Relaxed structures: W3S4Se2

Biaxial strain was applied to a sheet of W3S4Se2 in its plane. Positive strain is tensile. Only the atoms relaxed in the strained cells.

A sheet of W3S4Se2, relaxed in PBEsol (GPAW):
9
Lattice="8.4231 0.0001 0 -0.6028 3.129 0 0 0 16.3107" pbc="T T F"
S 3.609 0.695 6.499
S 0.595 1.737 6.549
S 6.021 2.783 6.541
W 0 0 8.095
W 5.397 1.04 8.069
W 2.423 2.089 8.065
S 3.608 0.695 9.616
Se 0.63 1.744 9.802
Se 5.989 2.776 9.796

A sheet of W3S4Se2, +1.5% biaxial strain in its plane, relaxed in PBEsol (GPAW):
9
Lattice="8.5496 0.0001 0 -0.6118 3.176 0 0 0 16.3107" pbc="T T F"
S 3.663 0.706 6.515
S 0.606 1.764 6.567
S 6.11 2.824 6.559
W 0 0 8.095
W 5.475 1.055 8.07
W 2.462 2.121 8.065
S 3.662 0.705 9.601
Se 0.639 1.77 9.784
Se 6.079 2.818 9.778

A sheet of W3S4Se2, +3% biaxial strain in its plane, relaxed in PBEsol (GPAW):
9
Lattice="8.6759 0.0001 0 -0.6209 3.223 0 0 0 16.3107" pbc="T T F"
S 3.716 0.716 6.531
S 0.618 1.79 6.584
S 6.199 2.865 6.577
W 0.001 0 8.094
W 5.553 1.07 8.071
W 2.501 2.153 8.066
S 3.716 0.716 9.586
Se 0.648 1.796 9.765
Se 6.17 2.86 9.76

A sheet of W3S4Se2, +4.5% biaxial strain in its plane, relaxed in PBEsol (GPAW):
9
Lattice="8.8023 0.0001 0 -0.6299 3.2699 0 0 0 16.3107" pbc="T T F"
S 3.77 0.726 6.545
S 0.629 1.817 6.6
S 6.287 2.907 6.594
W 0.001 0 8.092
W 5.631 1.085 8.071
W 2.54 2.185 8.067
S 3.77 0.726 9.572
Se 0.657 1.822 9.748
Se 6.26 2.902 9.743
